Relaxed structures from a DFT study of SiGe (F-43m) with Al on 3.12% of the Ge sites (7.3×10²⁰ cm⁻³); ordered alloy, periodic array of neutral dopants, at the undoped r2SCAN lattice

They can include metastable forms, forms that only their symmetry keeps from distorting, and reference structures, such as a clean host or a free molecule. Many lattices were held, and may come from another functional.

A doped cell (1 Al, 31 Ge and 32 Si atoms), relaxed in r2SCAN on the undoped crystal's lattice:
64
Lattice="11.0936 0 0 0 11.0936 0 0 0 11.0936" pbc="T T T"
Al 0.004 0.002 0.002
Ge 5.552 0.003 0.004
Ge 2.78 2.78 0.015
Ge 0.003 5.552 0.004
Ge 5.553 5.551 0.004
Ge 8.319 8.318 0.014
Si 1.399 1.398 1.399
Si 6.944 1.388 1.389
Si 4.169 4.168 1.385
Si 9.71 4.155 1.387
Si 1.389 6.943 1.388
Si 6.933 6.932 1.387
Si 4.156 9.71 1.387
Si 9.7 9.7 1.396
Ge 2.781 0.015 2.78
Ge 0.015 2.779 2.779
Ge 5.548 2.773 2.773
Ge 2.773 5.548 2.772
Ge 8.325 5.547 2.774
Ge 5.547 8.323 2.773
Ge 11.081 8.319 2.778
Ge 8.319 11.081 2.778
Si 4.169 1.384 4.168
Si 9.711 1.386 4.155
Si 1.386 4.167 4.167
Si 6.935 4.16 4.16
Si 4.161 6.934 4.16
Si 9.713 6.928 4.167
Si 1.387 9.71 4.155
Si 6.93 9.712 4.167
Ge 2.773 2.772 5.547
Ge 8.325 2.773 5.546
Ge 2.774 8.324 5.546
Ge 8.323 8.322 5.547
Ge 0.004 0.003 5.551
Ge 5.553 0.004 5.551
Ge 5.547 5.545 5.551
Ge 0.006 5.551 5.551
Si 1.389 1.388 6.943
Si 6.933 1.388 6.931
Si 4.159 4.157 6.938
Si 9.713 4.167 6.928
Si 1.388 6.932 6.931
Si 6.936 6.935 6.936
Si 4.168 9.712 6.928
Si 9.709 9.709 6.94
Ge 8.318 0.014 8.318
Ge 5.548 2.772 8.325
Ge 11.081 2.779 8.318
Ge 2.773 5.547 8.324
Ge 8.324 5.547 8.323
Ge 0.014 8.317 8.317
Ge 5.548 8.323 8.322
Ge 2.779 11.081 8.317
Si 4.156 1.385 9.71
Si 9.7 1.396 9.699
Si 1.386 4.156 9.711
Si 6.93 4.167 9.712
Si 4.169 6.928 9.711
Si 9.709 6.94 9.709
Si 1.397 9.699 9.699
Si 6.941 9.709 9.709
Ge 8.319 2.778 11.081
Ge 2.78 8.317 11.081
